Relaxed structures: LiYPdSn

In LiYPdSn, every Sn atom was replaced by Si, Ge or Pb. Each began in the structure of LiYPdSn, and the atoms and the lattice relaxed within its symmetry.

LiYPdSn (F-43m), relaxed in BEEF-vdW (VASP):
{"group": "F-43m", "cell": {"a": 6.773}, "sites": [["Li", "4a", 0, 0, 0], ["Pd", "4b", 0, 0, 0.5], ["Sn", "4d", 0.25, 0.25, 0.75], ["Y", "4c", 0.25, 0.25, 0.25]]}

LiYPdSn (F-43m), relaxed in MS2 (GPAW):
{"group": "F-43m", "cell": {"a": 6.682}, "sites": [["Li", "4a", 0, 0, 0], ["Pd", "4b", 0, 0, 0.5], ["Sn", "4d", 0.25, 0.25, 0.75], ["Y", "4c", 0.25, 0.25, 0.25]]}

LiYPdSi (F-43m), relaxed in BEEF-vdW (VASP):
{"group": "F-43m", "cell": {"a": 6.469}, "sites": [["Li", "4a", 0, 0, 0], ["Pd", "4b", 0, 0, 0.5], ["Si", "4d", 0.25, 0.25, 0.75], ["Y", "4c", 0.25, 0.25, 0.25]]}

LiYPdSi (F-43m), relaxed in MS2 (GPAW):
{"group": "F-43m", "cell": {"a": 6.423}, "sites": [["Li", "4a", 0, 0, 0], ["Pd", "4b", 0, 0, 0.5], ["Si", "4d", 0.25, 0.25, 0.75], ["Y", "4c", 0.25, 0.25, 0.25]]}

LiYPdGe (F-43m), relaxed in BEEF-vdW (VASP):
{"group": "F-43m", "cell": {"a": 6.554}, "sites": [["Ge", "4d", 0.25, 0.25, 0.75], ["Li", "4a", 0, 0, 0], ["Pd", "4b", 0, 0, 0.5], ["Y", "4c", 0.25, 0.25, 0.25]]}

LiYPdGe (F-43m), relaxed in MS2 (GPAW):
{"group": "F-43m", "cell": {"a": 6.47}, "sites": [["Ge", "4d", 0.25, 0.25, 0.75], ["Li", "4a", 0, 0, 0], ["Pd", "4b", 0, 0, 0.5], ["Y", "4c", 0.25, 0.25, 0.25]]}

LiYPdPb (F-43m), relaxed in PBEsol (Quantum ESPRESSO):
{"group": "F-43m", "cell": {"a": 6.736}, "sites": [["Li", "4a", 0, 0, 0], ["Pb", "4d", 0.25, 0.25, 0.75], ["Pd", "4b", 0, 0, 0.5], ["Y", "4c", 0.25, 0.25, 0.25]]}

LiYPdPb (F-43m), relaxed in LDA (GPAW):
{"group": "F-43m", "cell": {"a": 6.66}, "sites": [["Li", "4a", 0, 0, 0], ["Pb", "4d", 0.25, 0.25, 0.75], ["Pd", "4b", 0, 0, 0.5], ["Y", "4c", 0.25, 0.25, 0.25]]}

LiYPdPb (F-43m), relaxed in BEEF-vdW (VASP):
{"group": "F-43m", "cell": {"a": 6.885}, "sites": [["Li", "4a", 0, 0, 0], ["Pb", "4d", 0.25, 0.25, 0.75], ["Pd", "4b", 0, 0, 0.5], ["Y", "4c", 0.25, 0.25, 0.25]]}

LiYPdPb (F-43m), relaxed in MS2 (GPAW):
{"group": "F-43m", "cell": {"a": 6.761}, "sites": [["Li", "4a", 0, 0, 0], ["Pb", "4d", 0.25, 0.25, 0.75], ["Pd", "4b", 0, 0, 0.5], ["Y", "4c", 0.25, 0.25, 0.25]]}

LiYPdPb (F-43m), held on the lattice of LiYPdSn, relaxed in r2SCAN (VASP):
{"group": "F-43m", "cell": {"a": 6.716}, "sites": [["Li", "4a", 0, 0, 0], ["Pb", "4d", 0.25, 0.25, 0.75], ["Pd", "4b", 0, 0, 0.5], ["Y", "4c", 0.25, 0.25, 0.25]]}

LiYPdPb (F-43m), held on the lattice of LiYPdSn, relaxed in PBEsol (Quantum ESPRESSO):
{"group": "F-43m", "cell": {"a": 6.649}, "sites": [["Li", "4a", 0, 0, 0], ["Pb", "4d", 0.25, 0.25, 0.75], ["Pd", "4b", 0, 0, 0.5], ["Y", "4c", 0.25, 0.25, 0.25]]}

LiYPdPb (F-43m), held on the lattice of LiYPdSn, relaxed in LDA (GPAW):
{"group": "F-43m", "cell": {"a": 6.58}, "sites": [["Li", "4a", 0, 0, 0], ["Pb", "4d", 0.25, 0.25, 0.75], ["Pd", "4b", 0, 0, 0.5], ["Y", "4c", 0.25, 0.25, 0.25]]}

LiYPdPb (F-43m), held on the lattice of LiYPdSn, relaxed in BEEF-vdW (VASP):
{"group": "F-43m", "cell": {"a": 6.773}, "sites": [["Li", "4a", 0, 0, 0], ["Pb", "4d", 0.25, 0.25, 0.75], ["Pd", "4b", 0, 0, 0.5], ["Y", "4c", 0.25, 0.25, 0.25]]}

LiYPdPb (F-43m), held on the lattice of LiYPdSn, relaxed in MS2 (GPAW):
{"group": "F-43m", "cell": {"a": 6.682}, "sites": [["Li", "4a", 0, 0, 0], ["Pb", "4d", 0.25, 0.25, 0.75], ["Pd", "4b", 0, 0, 0.5], ["Y", "4c", 0.25, 0.25, 0.25]]}
